Relaxed structures: InGaSb2

A uniaxial stress strained InGaSb2 along [110]. Positive strain is tensile. Indices refer to the conventional cell of the ordered crystal (P-4m2). On the cubic axes of the simpler crystal in which Ga and In aren't told apart, [110] is of the type <100>. The atoms and the rest of the lattice relaxed, so that the only stress is the imposed one.

InGaSb2 (P-4m2), -2% uniaxial strain along [110], relaxed in PBEsol (VASP):
{"group": "C222", "cell": {"a": 6.192, "b": 6.365, "c": 6.366}, "sites": [["Ga", "2a", 0, 0, 0], ["In", "2c", 0, 0.5, 0.5], ["Sb", "4k", 0.25, 0.25, 0.2328]]}

InGaSb2 (P-4m2), -1% uniaxial strain along [110], relaxed in PBEsol (VASP):
{"group": "C222", "cell": {"a": 6.255, "b": 6.344, "c": 6.343}, "sites": [["Ga", "2a", 0, 0, 0], ["In", "2c", 0, 0.5, 0.5], ["Sb", "4k", 0.25, 0.25, 0.2328]]}

InGaSb2 (P-4m2), +1% uniaxial strain along [110], relaxed in PBEsol (VASP):
{"group": "C222", "cell": {"a": 6.294, "b": 6.382, "c": 6.305}, "sites": [["Ga", "2a", 0, 0, 0], ["In", "2c", 0, 0.5, 0.5], ["Sb", "4k", 0.25, 0.25, 0.7672]]}

InGaSb2 (P-4m2), +2% uniaxial strain along [110], relaxed in PBEsol (VASP):
{"group": "C222", "cell": {"a": 6.274, "b": 6.445, "c": 6.284}, "sites": [["Ga", "2a", 0, 0, 0], ["In", "2c", 0, 0.5, 0.5], ["Sb", "4k", 0.25, 0.25, 0.7672]]}

InGaSb2 (P-4m2), +2% uniaxial strain along [110], other dimensions held, relaxed in PBEsol (VASP):
{"group": "C222", "cell": {"a": 6.318, "b": 6.445, "c": 6.324}, "sites": [["Ga", "2a", 0, 0, 0], ["In", "2c", 0, 0.5, 0.5], ["Sb", "4k", 0.25, 0.25, 0.767]]}
